Relaxed structures: Cu3AsS4

The amount of Pd in Cu3AsS4 was varied, by putting it in place of one Cu atom in cells of 32 and 16 atoms. In each cell the atoms and the lattice relaxed.

Cu3AsS4 (P-43m), relaxed in HSE06 (our DFT code):
{"group": "P-43m", "cell": {"a": 5.282}, "sites": [["As", "1a", 0, 0, 0], ["Cu", "3c", 0, 0.5, 0.5], ["S", "4e", 0.2433, 0.2433, 0.7567]]}

Cu3AsS4 (P-43m), relaxed in HISS (our DFT code):
{"group": "P-43m", "cell": {"a": 5.264}, "sites": [["As", "1a", 0, 0, 0], ["Cu", "3c", 0, 0.5, 0.5], ["S", "4e", 0.241, 0.241, 0.759]]}

Cu3AsS4 (P-43m), relaxed in rev-vdW-DF2 (CP2K):
{"group": "P-43m", "cell": {"a": 5.329}, "sites": [["As", "1a", 0, 0, 0], ["Cu", "3c", 0, 0.5, 0.5], ["S", "4e", 0.257, 0.257, 0.743]]}

Pd substituting for Cu in Cu3AsS4 (P-43m), 8.33% Pd, relaxed in r2SCAN (our DFT code):
{"group": "I-42m", "cell": {"a": 10.644, "c": 10.37}, "sites": [["As", "8i", 0.244, 0.244, 0.501], ["Cu", "2b", 0, 0, 0.5], ["Cu", "4c", 0, 0.5, 0], ["Cu", "16j", 0.0027, 0.2506, 0.247], ["Pd", "2a", 0, 0, 0], ["S", "8i", 0.1201, 0.1201, 0.6311], ["S", "8i", 0.1309, 0.1309, 0.1233], ["S", "16j", 0.1233, 0.3757, 0.3739]]}

Pd substituting for Cu in Cu3AsS4 (P-43m), 8.33% Pd, relaxed in PBEsol (our DFT code):
{"group": "I-42m", "cell": {"a": 10.558, "c": 10.337}, "sites": [["As", "8i", 0.245, 0.245, 0.5013], ["Cu", "2b", 0, 0, 0.5], ["Cu", "4c", 0, 0.5, 0], ["Cu", "16j", 0.0022, 0.2508, 0.2482], ["Pd", "2a", 0, 0, 0], ["S", "8i", 0.1187, 0.1187, 0.6323], ["S", "8i", 0.1283, 0.1283, 0.1267], ["S", "16j", 0.1219, 0.3781, 0.3723]]}

Pd substituting for Cu in Cu3AsS4 (P-43m), 8.33% Pd, relaxed in r2SCAN+SOC (our DFT code):
{"group": "I-42m", "cell": {"a": 10.643, "c": 10.375}, "sites": [["As", "8i", 0.2441, 0.2441, 0.501], ["Cu", "2b", 0, 0, 0.5], ["Cu", "4c", 0, 0.5, 0], ["Cu", "16j", 0.0026, 0.2506, 0.2471], ["Pd", "2a", 0, 0, 0], ["S", "8i", 0.1201, 0.1201, 0.6311], ["S", "8i", 0.1309, 0.1309, 0.1235], ["S", "16j", 0.1233, 0.3758, 0.3739]]}

Pd substituting for Cu in Cu3AsS4 (P-43m), 8.33% Pd, relaxed in HSE06 (our DFT code):
{"group": "I-42m", "cell": {"a": 10.677, "c": 10.423}, "sites": [["As", "8i", 0.2446, 0.2446, 0.4995], ["Cu", "2b", 0, 0, 0.5], ["Cu", "4c", 0, 0.5, 0], ["Cu", "16j", 0.0008, 0.25, 0.2452], ["Pd", "2a", 0, 0, 0], ["S", "8i", 0.1252, 0.1252, 0.6254], ["S", "8i", 0.1335, 0.1335, 0.118], ["S", "16j", 0.1264, 0.3698, 0.3773]]}

Pd substituting for Cu in Cu3AsS4 (P-43m), 8.33% Pd, relaxed in HISS (our DFT code):
{"group": "I-42m", "cell": {"a": 10.639, "c": 10.386}, "sites": [["As", "8i", 0.2451, 0.2451, 0.4994], ["Cu", "2b", 0, 0, 0.5], ["Cu", "4c", 0, 0.5, 0], ["Cu", "16j", 0.0001, 0.25, 0.2451], ["Pd", "2a", 0, 0, 0], ["S", "8i", 0.1267, 0.1267, 0.6236], ["S", "8i", 0.135, 0.135, 0.1171], ["S", "16j", 0.1275, 0.3682, 0.3787]]}

Pd substituting for Cu in Cu3AsS4 (P-43m), 16.7% Pd, relaxed in r2SCAN (our DFT code):
{"group": "I-4m2", "cell": {"a": 7.618, "c": 10.227}, "sites": [["As", "4e", 0, 0, 0.2561], ["Cu", "2d", 0, 0.5, 0.75], ["Cu", "8g", 0.2464, 0.2464, 0], ["Pd", "2c", 0, 0.5, 0.25], ["S", "8i", 0, 0.2415, 0.1254], ["S", "8i", 0, 0.2577, 0.6201]]}

Pd substituting for Cu in Cu3AsS4 (P-43m), 16.7% Pd, relaxed in PBEsol (our DFT code):
{"group": "I-4m2", "cell": {"a": 7.521, "c": 10.291}, "sites": [["As", "4e", 0, 0, 0.2512], ["Cu", "2d", 0, 0.5, 0.75], ["Cu", "8g", 0.2492, 0.2492, 0], ["Pd", "2c", 0, 0.5, 0.25], ["S", "8i", 0, 0.2497, 0.1196], ["S", "8i", 0, 0.2578, 0.6213]]}

Pd substituting for Cu in Cu3AsS4 (P-43m), 16.7% Pd, relaxed in r2SCAN+SOC (our DFT code):
{"group": "I-4m2", "cell": {"a": 7.614, "c": 10.238}, "sites": [["As", "4e", 0, 0, 0.2556], ["Cu", "2d", 0, 0.5, 0.75], ["Cu", "8g", 0.2467, 0.2467, 0], ["Pd", "2c", 0, 0.5, 0.25], ["S", "8i", 0, 0.2418, 0.125], ["S", "8i", 0, 0.2574, 0.6203]]}

Pd substituting for Cu in Cu3AsS4 (P-43m), 16.7% Pd, relaxed in HSE06 (our DFT code):
{"group": "I-4m2", "cell": {"a": 7.655, "c": 10.217}, "sites": [["As", "4e", 0, 0, 0.2571], ["Cu", "2d", 0, 0.5, 0.75], ["Cu", "8g", 0.2458, 0.2458, 0], ["Pd", "2c", 0, 0.5, 0.25], ["S", "8i", 0, 0.2355, 0.1318], ["S", "8i", 0, 0.2466, 0.6239]]}

Pd substituting for Cu in Cu3AsS4 (P-43m), 16.7% Pd, relaxed in HISS (our DFT code):
{"group": "I-4m2", "cell": {"a": 7.629, "c": 10.188}, "sites": [["As", "4e", 0, 0, 0.2569], ["Cu", "2d", 0, 0.5, 0.75], ["Cu", "8g", 0.2459, 0.2459, 0], ["Pd", "2c", 0, 0.5, 0.25], ["S", "8i", 0, 0.2329, 0.1331], ["S", "8i", 0, 0.2433, 0.6251]]}

Pd substituting for Cu in Cu3AsS4 (P-43m), 16.7% Pd, relaxed in rev-vdW-DF2 (CP2K):
{"group": "I-4m2", "cell": {"a": 7.653, "c": 10.52}, "sites": [["As", "4e", 0, 0, 0.2506], ["Cu", "2d", 0, 0.5, 0.75], ["Cu", "8g", 0.2498, 0.2498, 0], ["Pd", "2c", 0, 0.5, 0.25], ["S", "8i", 0, 0.2522, 0.1187], ["S", "8i", 0, 0.2572, 0.6218]]}
